Relaxed structures: HfZr4V2N7

Biaxial strain was applied to HfZr4V2N7 in the (001) plane. Positive strain is tensile. Indices refer to the conventional cell of the ordered crystal (Cm). The atoms and the rest of the lattice relaxed, so that the only stress is the imposed one.

HfZr4V2N7 (Cm), -2% biaxial strain in the (001) plane, relaxed in PBEsol (VASP):
{"group": "Cm", "cell": {"a": 10.163, "b": 3.066, "c": 9.53, "beta": 95.25}, "sites": [["Hf", "2a", 0.4985, 0, 0.4946], ["N", "2a", 0.0584, 0.5, 0.2797], ["N", "2a", 0.1394, 0, 0.5688], ["N", "2a", 0.2275, 0.5, 0.8666], ["N", "2a", 0.2936, 0, 0.1411], ["N", "2a", 0.3595, 0.5, 0.4209], ["N", "2a", 0.4303, 0, 0.7203], ["N", "2a", 0.4919, 0.5, 0.0015], ["V", "2a", 0.3578, 0, 0.9461], ["V", "2a", 0.4278, 0.5, 0.1988], ["Zr", "2a", 0.073, 0, 0.7909], ["Zr", "2a", 0.142, 0.5, 0.0718], ["Zr", "2a", 0.2141, 0, 0.3513], ["Zr", "2a", 0.2862, 0.5, 0.6477]]}

HfZr4V2N7 (Cm), -1% biaxial strain in the (001) plane, relaxed in PBEsol (VASP):
{"group": "Cm", "cell": {"a": 10.268, "b": 3.097, "c": 9.473, "beta": 95.72}, "sites": [["Hf", "2a", 0.4987, 0, 0.494], ["N", "2a", 0.059, 0.5, 0.2797], ["N", "2a", 0.1392, 0, 0.5691], ["N", "2a", 0.2268, 0.5, 0.8664], ["N", "2a", 0.2932, 0, 0.1409], ["N", "2a", 0.3599, 0.5, 0.4209], ["N", "2a", 0.4299, 0, 0.7202], ["N", "2a", 0.4924, 0.5, 0.0019], ["V", "2a", 0.3588, 0, 0.9464], ["V", "2a", 0.4267, 0.5, 0.1982], ["Zr", "2a", 0.0726, 0, 0.7903], ["Zr", "2a", 0.1422, 0.5, 0.0719], ["Zr", "2a", 0.2144, 0, 0.3522], ["Zr", "2a", 0.286, 0.5, 0.6479]]}

HfZr4V2N7 (Cm), +1% biaxial strain in the (001) plane, relaxed in PBEsol (VASP):
{"group": "Cm", "cell": {"a": 10.475, "b": 3.16, "c": 9.365, "beta": 96.43}, "sites": [["Hf", "2a", 0.4992, 0, 0.4929], ["N", "2a", 0.0606, 0.5, 0.2801], ["N", "2a", 0.1389, 0, 0.5695], ["N", "2a", 0.2251, 0.5, 0.8657], ["N", "2a", 0.2925, 0, 0.1402], ["N", "2a", 0.3613, 0.5, 0.4208], ["N", "2a", 0.4291, 0, 0.7202], ["N", "2a", 0.4933, 0.5, 0.003], ["V", "2a", 0.3614, 0, 0.9473], ["V", "2a", 0.4237, 0.5, 0.1966], ["Zr", "2a", 0.0712, 0, 0.7893], ["Zr", "2a", 0.1426, 0.5, 0.0721], ["Zr", "2a", 0.2156, 0, 0.3539], ["Zr", "2a", 0.2857, 0.5, 0.6485]]}

HfZr4V2N7 (Cm), +2% biaxial strain in the (001) plane, relaxed in PBEsol (VASP):
{"group": "Cm", "cell": {"a": 10.579, "b": 3.191, "c": 9.314, "beta": 96.6}, "sites": [["Hf", "2a", 0.4995, 0, 0.4923], ["N", "2a", 0.062, 0.5, 0.2807], ["N", "2a", 0.1387, 0, 0.5696], ["N", "2a", 0.2236, 0.5, 0.865], ["N", "2a", 0.2922, 0, 0.1395], ["N", "2a", 0.3622, 0.5, 0.4205], ["N", "2a", 0.4284, 0, 0.7205], ["N", "2a", 0.4937, 0.5, 0.0038], ["V", "2a", 0.3634, 0, 0.9477], ["V", "2a", 0.4215, 0.5, 0.1957], ["Zr", "2a", 0.0699, 0, 0.7888], ["Zr", "2a", 0.1427, 0.5, 0.0723], ["Zr", "2a", 0.2168, 0, 0.3547], ["Zr", "2a", 0.2854, 0.5, 0.6488]]}

HfZr4V2N7 (Cm), +2% biaxial strain in the (001) plane, other dimensions held, relaxed in PBEsol (VASP):
{"group": "Cm", "cell": {"a": 10.579, "b": 3.191, "c": 9.42, "beta": 96.24}, "sites": [["Hf", "2a", 0.4998, 0, 0.492], ["N", "2a", 0.0625, 0.5, 0.2807], ["N", "2a", 0.1388, 0, 0.5694], ["N", "2a", 0.2232, 0.5, 0.8652], ["N", "2a", 0.2918, 0, 0.1399], ["N", "2a", 0.3624, 0.5, 0.4209], ["N", "2a", 0.4283, 0, 0.72], ["N", "2a", 0.4937, 0.5, 0.0034], ["V", "2a", 0.3631, 0, 0.9491], ["V", "2a", 0.4216, 0.5, 0.195], ["Zr", "2a", 0.0695, 0, 0.7884], ["Zr", "2a", 0.1425, 0.5, 0.0721], ["Zr", "2a", 0.2173, 0, 0.3547], ["Zr", "2a", 0.2853, 0.5, 0.6492]]}
